Computed properties of Cd3Be2SeTe4 (I-4m2)

Cd3Be2SeTe4 was modelled from Cd3Zn2SeTe4 (I-4m2; itself made from CdTe by substitution) by replacing Zn by Be.

The geometry is from r2SCAN (our DFT code, 500 eV cutoff) under symmetry constraints. Single-point runs followed with the hybrid HSE06 (VASP). Values from PBEsol (our DFT code) follow a separate relaxation.

Computing times, on virtual CPUs of a shared AMD EPYC server
Method | k-points | One run
r2SCAN (our DFT code) | 5×5×5 | 78 s on 1 CPU
PBEsol (our DFT code) | 5×5×5 | 71 s on 1 CPU
r2SCAN+rVV10 (our DFT code) | 5×5×5 | 58 s on 1 CPU
HSE06 (VASP) | 3×3×3 | not given
CAM-B3LYP (our DFT code) | 4×4×4 | 79 s on 4 CPUs
One run is the wall time to compute the 10-atom cell from scratch, at fixed geometry with those k-points, plus any analysis of its bands, orbitals and charges, which differs between methods. Semilocal runs correct the energies, forces and stresses of CAM-B3LYP (our DFT code) for a coarse k-mesh, and a single run's time leaves them out.

Spin-orbit coupling is left out of the properties listed below, though the crystal holds Te.

data_Cd3Be2SeTe4
_symmetry_space_group_name_H-M 'I-4m2'
_symmetry_Int_Tables_number 119
_cell_length_a 4.262
_cell_length_b 4.262
_cell_length_c 31.404
_cell_angle_alpha 90
_cell_angle_beta 90
_cell_angle_gamma 90
loop_
_atom_site_label
_atom_site_fract_x
_atom_site_fract_y
_atom_site_fract_z
Be1 0 0 0.286
Se1 0 0.5 0.25
Cd1 0 0 0.115
Cd2 0 0 0.5
Te1 0.5 0 0.1728
Te2 0 0.5 0.0575

Property | r2SCAN | HSE06 | PBEsol
Band gap (eV) | 1.46 | 1.83 | 0.92
Formation energy (eV/atom) | −0.500 | n/a | −0.348
Volume per atom (Å³) | 28.53 | n/a | 27.69
Bulk modulus (GPa) | n/a | n/a | 50
Harmonic-mean electron mass (m_e) | 0.135 | n/a | 0.101
Harmonic-mean hole mass (m_e) | 0.28 | n/a | 0.22

In r2SCAN the gap is direct; the valence edge is mainly Te p; the conduction edge is mainly Cd s and Te s. CAM-B3LYP typically makes a semiconductor's gap 2.5 eV too wide. The hybrid CAM-B3LYP in our DFT code disagrees on the band gap, giving 4.30 eV.

At 0 K, r2SCAN finds no imaginary vibration at the zone centre.